Relaxed structures: NaC

In NaC, every Na atom was replaced by Li or K. Each began in the structure of NaC, and the atoms and the lattice relaxed within its symmetry.

LiC (I41/acd), relaxed in PBEsol (VASP):
{"group": "I4_1/acd", "origin": 2, "cell": {"a": 5.933, "c": 10.446}, "sites": [["C", "16f", 0.075, 0.175, 0.625], ["Li", "16e", 0.1857, 0, 0.25]]}

KC (I41/acd), relaxed in PBEsol (VASP):
{"group": "I4_1/acd", "origin": 2, "cell": {"a": 7.548, "c": 14.414}, "sites": [["C", "16f", 0.0593, 0.1907, 0.625], ["K", "16e", 0.1908, 0, 0.25]]}
